Magnetic moments of Ba3GdRhO6 (R-3c)

The starting structure is that of Sr3TbRhO6 (R-3c), with Tb replaced by Gd, and Sr replaced by Ba.

VASP relaxed the atoms and the lattice in PBE+U, with PBE PAW potentials (O, Rh_pv, Ba_sv_GW, Gd), a 520 eV cutoff, Gaussian smearing of 0.05 eV, U = 6 eV on Gd f and 3×3×3 k-points along the computed cell's own vectors. The spins are collinear and spin–orbit coupling is left out, so no moment has an orbital part. An atom's moment is the part within a sphere round it, so the atoms' moments needn't add up to the cell's. In a test, a search of spin orders like the one below ended with antiparallel spins for three in four known antiferromagnets, and with parallel ones for seven in eight ferromagnets.

Computing times, on virtual CPUs of a shared server
Method | k-points | Work | Runs | Total CPU time
PBE+U (VASP) | 3×3×3 | 1 cell of 22 atoms, relaxed | 3 | 1.8 h
A total includes any relaxation, mostly from another method's geometry, and further runs for band edges, spin states, other properties or references, whose cells and meshes can differ.

The PBE+U formation energy is against the pure elements, each relaxed by the same method. It includes the fitted corrections of Wang et al. (2021) that the Materials Project uses: −0.687 eV for each O. In a test on known compounds, such values lay typically 0.05 eV per atom from measured enthalpies, and over 0.18 in one case of ten. It doesn't show whether the crystal is stable against other compounds.

The crystal is trigonal, R-3c (No. 167, hexagonal axes), with a = 10.371 Å, c = 11.731 Å. These and the sites are of the conventional cell, and the computed one has 22 atoms.

Element | Site | Position | Spin moment in PBE+U (μB)
O | 36f | 0.1702, 0.1515, 0.1119 | −0.01
Rh | 6b | 0, 0, 0 | 0.00
Ba | 18e | 0, 0.6329, 1/4 | 0.00
Gd | 6a | 0, 0, 1/4 | 6.84

Property | Method and value
Net spin moment of the 22-atom cell | PBE+U gives 14.00 μB
Formation energy | PBE+U gives −2.860 eV/atom
Volume | PBE+U gives 16.56 Å³ per atom

In PBE+U the state given has parallel spins, and a gap at the computed k-points. Its spins started with sizes of 1 μB on Rh and 7 μB on Gd. The crystal was first relaxed from a start with parallel spins, and one other pattern of signs was then tried at that geometry. The first state is the one given. The other had antiparallel spins that cancel, and lay within 1 meV per atom of Gd of it, above or below. So small a difference leaves the true order open. The relaxation kept the symmetry of the atoms and their starting spins. Any distortions of under 0.02 Å were then averaged out.